Relaxed structures: RuPb2TaO6

Biaxial strain was applied to RuPb2TaO6 in the (111) plane. Positive strain is tensile. The atoms and the rest of the lattice relaxed, so that the only stress is the imposed one.

RuPb2TaO6 (Fm-3m), -1% biaxial strain in the (111) plane, spin-polarized, relaxed in PBE (VASP):
{"group": "R-3m", "cell": {"a": 5.648, "c": 14.15}, "sites": [["O", "18h", 0.0008, 0.5004, 0.2485], ["Pb", "6c", 0, 0, 0.2493], ["Ru", "3a", 0, 0, 0], ["Ta", "3b", 0, 0, 0.5]]}

RuPb2TaO6 (Fm-3m), -2% biaxial strain in the (111) plane, spin-polarized, relaxed in PBE (VASP):
{"group": "R-3m", "cell": {"a": 5.591, "c": 14.325}, "sites": [["O", "18h", 0.0009, 0.5004, 0.7521], ["Pb", "6c", 0, 0, 0.2488], ["Ru", "3a", 0, 0, 0], ["Ta", "3b", 0, 0, 0.5]]}

RuPb2TaO6 (Fm-3m), -3% biaxial strain in the (111) plane, spin-polarized, relaxed in PBE (VASP):
{"group": "R-3m", "cell": {"a": 5.534, "c": 14.496}, "sites": [["O", "18h", 0.0022, 0.5011, 0.7526], ["Pb", "6c", 0, 0, 0.2489], ["Ru", "3a", 0, 0, 0], ["Ta", "3b", 0, 0, 0.5]]}

RuPb2TaO6 (Fm-3m), -3% biaxial strain in the (111) plane, other dimensions held, spin-polarized, relaxed in PBE (VASP):
{"group": "R-3m", "cell": {"a": 5.534, "c": 13.974}, "sites": [["O", "18h", 0.0008, 0.5004, 0.7513], ["Pb", "6c", 0, 0, 0.25], ["Ru", "3a", 0, 0, 0], ["Ta", "3b", 0, 0, 0.5]]}
